Computed properties of NiCoRuAl3 (P4mm)

This crystal was derived from RhCoPtAl3 (P4mm; itself made from PtAl by substitution) by replacing Rh by Ni, then replacing Pt by Ru.

GPAW relaxed the cell in PBE, with GPAW's PBE PAW data sets, plane waves to 650 eV, Gaussian smearing of 0.1 eV. A copy was also relaxed with the machine-learned potential PET-OMat-S and PBEsol (VASP).

Computing times, on virtual CPUs of a shared server
Method | k-points | One run
PBE (GPAW) | 13×13×4 | 2.3 min on 4 CPUs
PBEsol (VASP) | 13×13×4 | not given
r2SCAN (VASP) | 13×13×4 | not given
PET-OMat-S | n/a | under 1 s on 1 CPU
One run is the wall time to compute the 6-atom cell from scratch, at fixed geometry with those k-points, plus any analysis of its bands, orbitals and charges, which differs between methods.

The density of states is a broadened average over interpolated bands, and can be 20% or more from the value at the Fermi level itself. The properties listed below are for a state with no moment on Co or Ni.

Property | PBE | PET-OMat-S | PBEsol
Formation energy (eV/atom) | −0.630 | −0.641 | −0.655
Volume per atom (Å³) | 12.53 | 12.47 | 12.12
Bulk modulus (GPa) | n/a | 171 | n/a
Density of states at E_F (states/eV per atom) | 0.42 | n/a | 0.40

It has no band gap in PBE, and the states at the Fermi level are mainly Co d and Ru d.

At 0 K, PET-OMat-S finds no imaginary vibration in a supercell of 24 atoms.

{"space_group": "P4mm (No. 99)", "abc_angstrom": [2.958, 2.958, 8.595], "angles": [90, 90, 90], "sites": [["Al", "1a", 0, 0, 0.9947], ["Al", "1a", 0, 0, 0.6692], ["Al", "1a", 0, 0, 0.3365], ["Co", "1b", 0.5, 0.5, 0.8258], ["Ni", "1b", 0.5, 0.5, 0.5061], ["Ru", "1b", 0.5, 0.5, 0.1677]]}